Relaxed structures: Mn6GaSn2Si3

Hydrostatic pressure was applied to Mn6GaSn2Si3. The atoms and the lattice relaxed at each pressure.

Mn6GaSn2Si3 (Cmmm), at 4 GPa, spin-polarized, relaxed in PBEsol:
{"group": "Cmmm", "cell": {"a": 3.995, "b": 11.967, "c": 6.217}, "sites": [["Ga", "2a", 0, 0, 0], ["Mn", "4l", 0, 0.5, 0.2951], ["Mn", "8n", 0, 0.1631, 0.2854], ["Si", "2d", 0, 0, 0.5], ["Si", "4j", 0, 0.3283, 0.5], ["Sn", "4i", 0, 0.3391, 0]]}

Mn6GaSn2Si3 (Cmmm), at 8 GPa, spin-polarized, relaxed in PBEsol:
{"group": "Cmmm", "cell": {"a": 3.984, "b": 11.921, "c": 6.122}, "sites": [["Ga", "2a", 0, 0, 0], ["Mn", "4l", 0, 0.5, 0.2944], ["Mn", "8n", 0, 0.1628, 0.2827], ["Si", "2d", 0, 0, 0.5], ["Si", "4j", 0, 0.3276, 0.5], ["Sn", "4i", 0, 0.3388, 0]]}

Mn6GaSn2Si3 (Cmmm), at 16 GPa, spin-polarized, relaxed in PBEsol:
{"group": "Cmmm", "cell": {"a": 3.968, "b": 11.862, "c": 5.948}, "sites": [["Ga", "2b", 0, 0.5, 0], ["Mn", "4k", 0, 0, 0.2934], ["Mn", "8n", 0, 0.3378, 0.2781], ["Si", "2c", 0, 0.5, 0.5], ["Si", "4j", 0, 0.1734, 0.5], ["Sn", "4i", 0, 0.1617, 0]]}
